Crystal record: Al7NP6 (I-4m2)

Al7NP6 was modelled from Ga7NAs6 (I-4m2; itself made from GaAs by substitution) by replacing As by P, then replacing Ga by Al.

Structure relaxed by HSE06 in our DFT code. Also run on that structure: evGW0@r2SCAN (VASP). Relaxed separately: r2SCAN (our DFT code) and the machine-learned potential PET-OMAD-S.

Computing times, on virtual CPUs of a shared AMD EPYC server
Method | k-points | One run
HSE06 (our DFT code) | 4×4×4 | 92 s on 2 CPUs
r2SCAN (our DFT code) | 7×7×7 | 84 s on 1 CPU
r2SCAN+rVV10 (our DFT code) | 7×7×7 | 70 s on 1 CPU
DD-r2SCANH (VASP) | 4×4×4 | not given
evGW0@r2SCAN (VASP) | 3×3×3 | not given
PET-OMAD-S | n/a | under 1 s on 1 CPU
One run is the wall time to compute the 14-atom cell from scratch, at fixed geometry with those k-points, plus any analysis of its bands, orbitals and charges, which differs between methods. One run of DD-r2SCANH (VASP) leaves out the run for its permittivity. Semilocal runs correct the energies, forces and stresses of HSE06 (our DFT code) for a coarse k-mesh, and a single run's time leaves them out.

The evGW0@r2SCAN k-mesh misses a band edge, which was reached by a step of 0.74 eV along the r2SCAN bands. The formation energy's elemental references include orthorhombic P. The hardness isn't simulated, but is estimated as 0.151 times the shear modulus, by Teter's empirical rule. In tests on known covalent crystals, that was typically within 20% of the measured hardness, and at times 50% off. It leaves out the hardening of real samples by alloying, dopants and other defects. The HSE06 k-mesh is coarse, which can put its gap about 0.05 eV off.

Band gap (eV): HSE06 gives 2.19, evGW0@r2SCAN gives 2.45, r2SCAN gives 1.83
Formation energy (eV/atom): HSE06 gives −0.719, r2SCAN gives −0.747, PET-OMAD-S gives −0.591
Volume per atom (Å³): HSE06 gives 18.64, r2SCAN gives 18.70, PET-OMAD-S gives 18.61
Bulk modulus (GPa): PET-OMAD-S gives 92
Vickers hardness estimate (GPa): PET-OMAD-S gives 6.9
Harmonic-mean hole mass (m_e): r2SCAN gives 0.40

At 0 K, HSE06 finds no imaginary vibration at the zone centre.

Tetragonal, I-4m2 (No. 119), with a = 3.774 Å, c = 36.656 Å
N 2d (1/2, 0, 1/4)
Al 4e (0, 0, 0.3470), 4e (0, 0, 0.0765), 2b (0, 0, 1/2), 4e (0, 0, 0.2288)
P 4f (0, 1/2, 0.0382), 4f (1/2, 0, 0.1147), 4f (0, 1/2, 0.1909)